Relaxed structures: BaVRuO6

Films of BaVRuO6 with (11-20) faces were cut to different thicknesses. Each has the bulk's composition, and bare surfaces. The in-plane lattice was held at the bulk's, and all atoms relaxed.

BaVRuO6 (P312), spin-polarized, not the ground state, relaxed in PBEsol:
{"group": "P312", "cell": {"a": 5.112, "c": 5.627}, "sites": [["Ba", "1c", "1/3", "2/3", 0], ["O", "6l", 0.3254, 0.0537, 0.3103], ["Ru", "1f", "2/3", "1/3", 0.5], ["V", "1b", 0, 0, 0.5]]}

BaVRuO6 (P312), spin-polarized, not the ground state, relaxed in r2SCAN:
{"group": "P312", "cell": {"a": 5.12, "c": 5.707}, "sites": [["Ba", "1c", "1/3", "2/3", 0], ["O", "6l", 0.3243, 0.0535, 0.3122], ["Ru", "1f", "2/3", "1/3", 0.5], ["V", "1b", 0, 0, 0.5]]}

The (11-20) surface of BaVRuO6 (P312), 5.1 Å film, spin-polarized, not the ground state, relaxed in HSE06:
18
Lattice="5.7216 0 0 0 8.8162 0 0 0 17.6173" pbc="T T F"
O 2.139 2.58 6.524
O 1.708 6.345 6.518
O 1.223 0.014 7.414
V 2.221 7.372 7.638
O 3.606 8.718 7.576
Ru 2.571 1.439 7.701
Ba 0.286 4.481 8.01
O 3.812 6.272 8.249
O 4.231 2.452 8.465
O 1.491 6.86 9.153
O 1.909 1.864 9.368
Ba 5.436 0.073 9.608
Ru 3.151 5.847 9.916
V 3.5 2.964 9.979
O 2.116 4.31 10.041
O 4.498 4.422 10.203
O 4.014 1.936 11.099
O 3.582 6.988 11.093

The (11-20) surface of BaVRuO6 (P312), 5.1 Å film, spin-polarized, not the ground state, relaxed in PBEsol:
18
Lattice="5.626 0 0 0 8.8545 0 0 0 17.6173" pbc="T T F"
O 1.584 6.4 6.55
O 2.118 2.61 6.67
O 1.213 0.051 7.522
V 2.177 7.363 7.72
O 3.576 8.771 7.71
Ru 2.543 1.442 7.86
Ba 0.262 4.497 7.919
O 3.806 6.292 8.098
O 4.285 2.42 8.42
O 1.341 6.847 9.197
O 1.82 1.864 9.519
Ba 5.364 0.07 9.699
Ru 3.083 5.869 9.757
V 3.449 2.936 9.897
O 2.05 4.343 9.908
O 4.413 4.478 10.095
O 3.508 7.037 10.947
O 4.042 1.973 11.067

The (11-20) surface of BaVRuO6 (P312), 5.1 Å film, spin-polarized, not the ground state, relaxed in r2SCAN:
18
Lattice="5.7088 0 0 0 8.8663 0 0 0 17.6173" pbc="T T F"
O 1.635 6.397 6.493
O 2.117 2.627 6.604
O 1.216 0.036 7.43
V 2.19 7.4 7.642
O 3.594 8.77 7.62
Ru 2.559 1.446 7.767
Ba 0.286 4.498 7.954
O 3.802 6.289 8.16
O 4.275 2.436 8.468
O 1.434 6.869 9.149
O 1.907 1.856 9.457
Ba 5.423 0.065 9.664
Ru 3.15 5.879 9.85
V 3.519 2.967 9.975
O 2.115 4.337 9.997
O 4.493 4.469 10.187
O 3.592 7.06 11.013
O 4.074 1.964 11.124

The (11-20) surface of BaVRuO6 (P312), 7.7 Å film, spin-polarized, not the ground state, relaxed in HSE06:
27
Lattice="5.7216 0 0 0 8.8162 0 0 0 20.1731" pbc="T T F"
O 3.17 2.169 6.074
O 1.43 6.391 6.672
O 1.488 0.155 7.298
Ru 2.868 1.399 7.492
V 2.196 7.317 7.755
O 3.715 8.608 7.806
Ba 5.602 4.551 7.997
O 3.521 6.118 8.267
O 1.699 2.239 8.685
O 4.038 2.177 8.801
O 1.395 7.126 9.268
O 1.635 4.413 9.909
Ba 0 0.426 10.087
V 2.861 2.961 10.087
Ru 2.861 5.897 10.087
O 4.087 4.413 10.264
O 4.327 7.126 10.905
O 1.683 2.177 11.372
O 4.022 2.239 11.489
O 2.2 6.118 11.906
Ba 0.119 4.551 12.177
V 3.526 7.317 12.418
O 2.007 8.608 12.367
Ru 2.853 1.399 12.681
O 4.234 0.155 12.875
O 4.292 6.391 13.501
O 2.551 2.169 14.099

The (11-20) surface of BaVRuO6 (P312), 7.7 Å film, spin-polarized, not the ground state, relaxed in PBEsol:
27
Lattice="5.626 0 0 0 8.8545 0 0 0 20.1731" pbc="T T F"
O 3.158 2.173 6.084
O 1.365 6.373 6.704
O 1.45 0.12 7.27
Ru 2.816 1.397 7.525
V 2.137 7.339 7.788
O 3.664 8.649 7.898
Ba 5.514 4.568 7.984
O 3.511 6.168 8.27
O 1.631 2.269 8.699
O 3.975 2.224 8.857
O 1.308 7.12 9.314
O 1.6 4.454 9.908
Ba 0 0.427 10.087
V 2.813 3.009 10.087
Ru 2.813 5.965 10.087
O 4.025 4.454 10.265
O 4.318 7.12 10.859
O 1.651 2.224 11.316
O 3.995 2.269 11.474
O 2.115 6.168 11.903
Ba 0.112 4.568 12.189
O 1.962 8.649 12.275
V 3.489 7.339 12.385
Ru 2.81 1.397 12.648
O 4.176 0.12 12.903
O 4.261 6.373 13.469
O 2.468 2.173 14.089

The (11-20) surface of BaVRuO6 (P312), 7.7 Å film, spin-polarized, not the ground state, relaxed in r2SCAN:
27
Lattice="5.7088 0 0 0 8.8663 0 0 0 20.1731" pbc="T T F"
O 3.179 2.171 6.063
O 1.399 6.424 6.653
O 1.464 0.15 7.298
Ru 2.854 1.406 7.503
V 2.168 7.354 7.76
O 3.697 8.653 7.855
Ba 5.599 4.58 7.971
O 3.517 6.158 8.254
O 1.673 2.278 8.683
O 4.025 2.201 8.828
O 1.343 7.125 9.277
O 1.626 4.45 9.916
Ba 0 0.42 10.087
V 2.854 2.996 10.087
Ru 2.854 5.945 10.087
O 4.083 4.45 10.257
O 4.365 7.125 10.896
O 1.684 2.201 11.345
O 4.035 2.278 11.49
O 2.192 6.158 11.919
Ba 0.11 4.58 12.202
O 2.011 8.653 12.318
V 3.541 7.354 12.413
Ru 2.855 1.406 12.67
O 4.245 0.15 12.876
O 4.309 6.424 13.521
O 2.53 2.171 14.11

The (11-20) surface of BaVRuO6 (P312), 10.2 Å film, spin-polarized, not the ground state, relaxed in HSE06:
36
Lattice="5.7216 0 0 0 8.8162 0 0 0 22.7289" pbc="T T F"
O 2.504 2.374 6.161
O 2.042 6.287 6.707
O 1.528 0.006 7.441
Ru 2.705 1.47 7.517
O 3.832 8.809 7.528
V 2.591 7.312 7.801
Ba 5.682 4.475 8.081
O 4.106 6.482 8.502
O 4.028 2.385 8.563
O 1.722 1.984 8.997
O 2.156 4.432 9.273
O 1.663 7.068 9.293
Ba 5.563 0.082 9.642
Ru 3.003 5.864 10.072
V 3.056 2.909 10.206
O 4.172 4.232 10.601
O 3.766 1.495 10.95
O 3.87 7.272 11.233
O 1.851 2.864 11.496
O 1.955 5.903 11.779
O 1.55 8.64 12.128
V 2.666 7.317 12.523
Ru 2.719 1.456 12.657
Ba 0.158 4.49 13.087
O 4.058 2.66 13.436
O 3.566 0.024 13.456
O 4 6.392 13.732
O 1.615 2.074 14.227
O 1.694 6.793 14.166
Ba 0.04 0.067 14.648
V 3.131 2.904 14.928
O 1.889 4.401 15.201
Ru 3.016 5.878 15.212
O 4.193 4.414 15.288
O 3.679 1.879 16.022
O 3.217 6.782 16.568

The (11-20) surface of BaVRuO6 (P312), 10.2 Å film, spin-polarized, not the ground state, relaxed in PBEsol:
36
Lattice="5.626 0 0 0 8.8545 0 0 0 22.7289" pbc="T T F"
O 2.48 2.162 6.013
O 1.88 6.215 6.936
Ru 2.6 1.409 7.492
O 1.424 8.808 7.546
O 3.74 8.803 7.675
Ba 5.6 4.476 8.023
V 2.518 7.285 7.99
O 3.873 2.467 8.505
O 4.11 6.476 8.558
O 1.55 2.132 8.863
O 1.989 4.526 9.434
O 1.613 7.183 9.531
Ba 5.476 0.167 9.769
V 2.93 2.99 10.08
Ru 3.013 5.959 10.133
O 4.114 4.28 10.532
O 3.552 1.499 10.866
O 3.925 7.281 11.243
O 1.701 2.854 11.486
O 2.074 5.926 11.863
O 1.512 8.707 12.197
Ru 2.613 1.532 12.596
V 2.696 7.417 12.649
Ba 0.15 4.594 12.96
O 4.013 2.756 13.198
O 3.636 0.099 13.295
O 4.076 6.559 13.866
O 1.516 2.049 14.17
O 1.753 6.894 14.224
Ba 0.026 0.049 14.706
V 3.108 2.857 14.739
O 1.886 4.376 15.054
O 4.202 4.381 15.183
Ru 3.026 5.836 15.237
O 3.745 1.788 15.793
O 3.146 6.589 16.716

The (11-20) surface of BaVRuO6 (P312), 10.2 Å film, spin-polarized, not the ground state, relaxed in r2SCAN:
36
Lattice="5.7088 0 0 0 8.8663 0 0 0 22.7289" pbc="T T F"
O 2.517 2.241 6.034
O 1.975 6.244 6.875
Ru 2.663 1.433 7.476
O 1.492 8.829 7.493
O 3.812 8.834 7.613
V 2.588 7.317 7.931
Ba 5.7 4.486 8.005
O 3.951 2.444 8.516
O 4.167 6.511 8.551
O 1.616 2.098 8.876
O 2.077 4.514 9.37
O 1.69 7.188 9.469
Ba 5.563 0.141 9.744
V 2.985 2.972 10.105
Ru 3.058 5.941 10.124
O 4.165 4.259 10.562
O 3.626 1.491 10.881
O 3.962 7.287 11.266
O 1.747 2.854 11.463
O 2.082 5.924 11.848
O 1.544 8.692 12.167
Ru 2.65 1.508 12.605
V 2.724 7.406 12.624
Ba 0.146 4.574 12.985
O 4.019 2.755 13.26
O 3.632 0.081 13.359
O 4.093 6.531 13.852
O 1.542 2.078 14.177
O 1.757 6.877 14.213
Ba 0.009 0.053 14.724
V 3.121 2.883 14.798
O 1.897 4.4 15.115
O 4.217 4.395 15.236
Ru 3.046 5.866 15.253
O 3.734 1.811 15.854
O 3.191 6.674 16.694
